Trigonal Hf8AlGa3N4 from first principles

This crystal was derived from Hf2GaN (R-3m) by replacing 25% of the Ga by Al in an ordered pattern.

Structure relaxed by r2SCAN in the program VASP. Relaxed separately: the machine-learned potential PET-OMat-S.

Computing times, on virtual CPUs of a shared Intel Xeon server
Method | k-points | One run
r2SCAN (VASP) | 6×6×6 | 2.4 min on 8 CPUs
SCAN+rVV10 (VASP) | 6×6×6 | 3.3 min on 8 CPUs
PET-OMat-S | n/a | under 1 s on 1 CPU
One run is the wall time to compute the 16-atom cell from scratch, at fixed geometry with those k-points, plus any analysis of its bands, orbitals and charges, which differs between methods.

The density of states is a broadened average over interpolated bands, and can be 20% or more from the value at the Fermi level itself. The k-mesh alone can make changes of about 3% in the density of states, so its trend here is hardly resolved.

Trigonal, R-3m (No. 166, hexagonal axes), with a = 6.370 Å, c = 20.988 Å
N 9d (0, 1/2, 1/2), 3b (0, 0, 1/2)
Al 3a (0, 0, 0)
Ga 9e (0, 1/2, 0)
Hf 6c (0, 0, 0.2275), 18h (0.1669, 0.3338, 0.1065)

At 0 K, PET-OMat-S finds no imaginary vibration in a supercell of 64 atoms. Its r2SCAN energy of mixing from Hf2GaN and Hf2AlN in the R-3m structure is +4 meV/atom.

Property | r2SCAN | PET-OMat-S
Formation energy (eV/atom) | −1.196 | −1.097
Volume per atom (Å³) | 15.37 | 15.66
Bulk modulus (GPa) | n/a | 148
Density of states within 0.4 eV of E_F (states/eV per atom) | 0.32 | n/a

It has no band gap in r2SCAN, and the states at the Fermi level are mainly Hf d.